Relaxed structures: PdTe2

One point defect at a time was put into PdTe2: Pd vacancy; Te vacancy (site 2 of 2); C interstitial. The perfect cell has 24 atoms. Its lattice was held, and the atoms relaxed.

PdTe2 (Pnma), relaxed in r2SCAN:
{"group": "Pnma", "cell": {"a": 14.136, "b": 4.076, "c": 5.28}, "sites": [["Pd", "4c", 0.1289, 0.25, 0.0135], ["Te", "4c", 0.0504, 0.75, 0.7454], ["Te", "4c", 0.1921, 0.75, 0.2998]]}

PdTe2 (Pnma), relaxed in PBEsol:
{"group": "Pnma", "cell": {"a": 13.927, "b": 4.063, "c": 5.148}, "sites": [["Pd", "4c", 0.1285, 0.25, 0.0032], ["Te", "4c", 0.0462, 0.75, 0.7373], ["Te", "4c", 0.1941, 0.75, 0.2875]]}

A neutral Pd vacancy in PdTe2 (Pnma), 24-atom cell, relaxed in r2SCAN:
23
Lattice="0 4.0759 5.2799 0 -4.0759 5.2799 14.1359 0 0" pbc="T T T"
Te 13.351 1.019 1.366
Te 2.706 -0.963 1.604
Pd 8.937 1.019 2.528
Pd 5.216 -1.048 2.765
Te 11.481 1.019 3.617
Te 0.779 -0.984 3.912
Te 7.785 -0.993 3.938
Te 7.785 3.031 3.938
Te 4.285 -3.057 4.307
Te 4.362 1.019 4.272
Pd 12.311 -1.01 5.207
Pd 12.311 3.048 5.207
Pd 1.866 1.019 5.395
Te 9.781 -0.995 6.316
Te 9.781 3.033 6.316
Te 6.246 -3.057 6.541
Te 6.309 1.019 6.622
Te 13.458 1.019 6.601
Te 2.706 -1.075 6.884
Pd 8.904 1.019 7.862
Pd 5.216 -0.99 8.045
Te 11.455 1.019 8.99
Te 0.779 -1.053 9.192

A neutral Pd vacancy in PdTe2 (Pnma), 24-atom cell, relaxed in PBEsol:
23
Lattice="0 4.063 5.1482 0 -4.063 5.1482 13.9271 0 0" pbc="T T T"
Te 2.716 -0.898 1.402
Te 13.262 1.016 1.441
Pd 8.776 1.016 2.51
Pd 5.143 -1.043 2.619
Te 11.266 1.016 3.619
Te 0.663 -0.975 3.802
Te 7.594 -1.002 3.877
Te 7.594 3.033 3.877
Te 4.126 -3.047 4.11
Te 4.271 1.016 4.074
Pd 12.166 -1.007 5.155
Pd 1.837 1.016 5.207
Pd 12.166 3.038 5.155
Te 9.68 -0.995 6.227
Te 9.68 3.026 6.227
Te 6.234 -3.047 6.315
Te 6.275 1.016 6.404
Te 2.716 -1.134 6.55
Te 13.323 1.016 6.528
Pd 8.775 1.016 7.725
Pd 5.143 -0.988 7.767
Te 11.262 1.016 8.857
Te 0.663 -1.056 8.95

A neutral Te vacancy (site 2 of 2) in PdTe2 (Pnma), 24-atom cell, relaxed in r2SCAN:
23
Lattice="0 4.0759 5.2799 0 -4.0759 5.2799 14.1359 0 0" pbc="T T T"
Te 13.421 1.019 1.352
Te 2.756 -1.029 1.598
Pd 8.968 1.019 2.55
Pd 5.152 -1.169 2.79
Te 7.684 -1.001 3.761
Te 11.419 1.019 3.75
Te 0.727 -1.021 3.965
Te 0.727 3.059 3.965
Te 4.401 1.019 4.119
Te 4.476 -3.057 4.651
Pd 12.321 -1.028 5.221
Pd 12.321 3.066 5.221
Pd 1.885 1.019 5.334
Pd 1.814 -3.057 5.404
Te 9.764 -1.043 6.32
Te 9.764 3.081 6.32
Te 6.273 1.019 6.533
Te 13.451 1.019 6.62
Te 2.756 -1.009 6.878
Pd 8.904 1.019 7.764
Pd 5.152 -0.869 8.07
Te 7.684 -1.037 9.041
Te 11.399 1.019 8.959

A neutral Te vacancy (site 2 of 2) in PdTe2 (Pnma), 24-atom cell, relaxed in PBEsol:
23
Lattice="0 4.063 5.1482 0 -4.063 5.1482 13.9271 0 0" pbc="T T T"
Te 13.279 1.016 1.36
Te 2.727 -1.028 1.486
Pd 8.813 1.016 2.554
Pd 5.081 -1.154 2.667
Te 11.24 1.016 3.698
Te 0.661 -1.028 3.801
Te 7.537 -0.987 3.75
Te 4.301 1.016 3.951
Te 4.438 -3.047 4.496
Pd 12.143 -1.027 5.134
Pd 1.843 1.016 5.132
Pd 12.143 3.058 5.134
Pd 1.796 -3.047 5.197
Te 9.638 -1.045 6.218
Te 9.638 3.077 6.218
Te 6.253 1.016 6.342
Te 13.313 1.016 6.48
Te 2.727 -1.004 6.634
Pd 8.754 1.016 7.631
Pd 5.081 -0.877 7.815
Te 11.202 1.016 8.788
Te 0.661 -1.004 8.95
Te 7.537 -1.045 8.899

A neutral C interstitial in PdTe2 (Pnma), 24-atom cell, relaxed in r2SCAN:
25
Lattice="0 4.0759 5.2799 0 -4.0759 5.2799 14.1359 0 0" pbc="T T T"
Te 13.552 0.845 1.463
Te 2.529 -0.964 1.63
C 0.46 -0.964 2.339
Pd 8.944 1.061 2.54
Pd 5.365 -0.964 2.738
Te 11.467 1.096 3.646
Te 7.943 -0.964 4.008
Te 4.437 -3 4.186
Te 4.437 1.072 4.186
Te 0.521 -0.964 4.436
Pd 12.371 3.112 5.128
Pd 12.166 -0.964 5.165
Pd 1.924 -3.031 5.301
Pd 1.924 1.103 5.301
Te 9.805 -0.964 6.316
Te 9.841 3.112 6.287
Te 6.402 -3.043 6.549
Te 6.402 1.115 6.549
Te 13.552 1.302 6.743
Te 2.867 -0.964 6.821
Pd 8.944 1.086 7.82
Pd 5.34 -0.964 7.95
Te 11.467 1.052 8.925
Te 0.768 -0.964 9.159
Te 7.831 -0.964 9.228

A neutral C interstitial in PdTe2 (Pnma), 24-atom cell, relaxed in PBEsol:
25
Lattice="0 4.063 5.1482 0 -4.063 5.1482 13.9271 0 0" pbc="T T T"
Te 13.38 0.851 1.407
Te 2.562 -0.961 1.557
C 0.489 -0.961 2.261
Pd 8.79 1.052 2.53
Pd 5.262 -0.961 2.621
Te 11.264 1.065 3.592
Te 4.349 -2.997 4.032
Te 7.741 -0.961 3.952
Te 4.349 1.075 4.032
Te 0.516 -0.961 4.339
Pd 12.171 3.102 4.993
Pd 1.9 -3.022 5.14
Pd 11.988 -0.961 5.101
Pd 1.9 1.1 5.14
Te 9.655 -0.961 6.235
Te 9.724 3.102 6.186
Te 6.361 -3.039 6.347
Te 6.361 1.116 6.347
Te 2.863 -0.961 6.619
Te 13.38 1.29 6.555
Pd 5.285 -0.961 7.715
Pd 8.79 1.089 7.678
Te 11.264 1.076 8.74
Te 0.716 -0.961 8.88
Te 7.67 -0.961 9.063
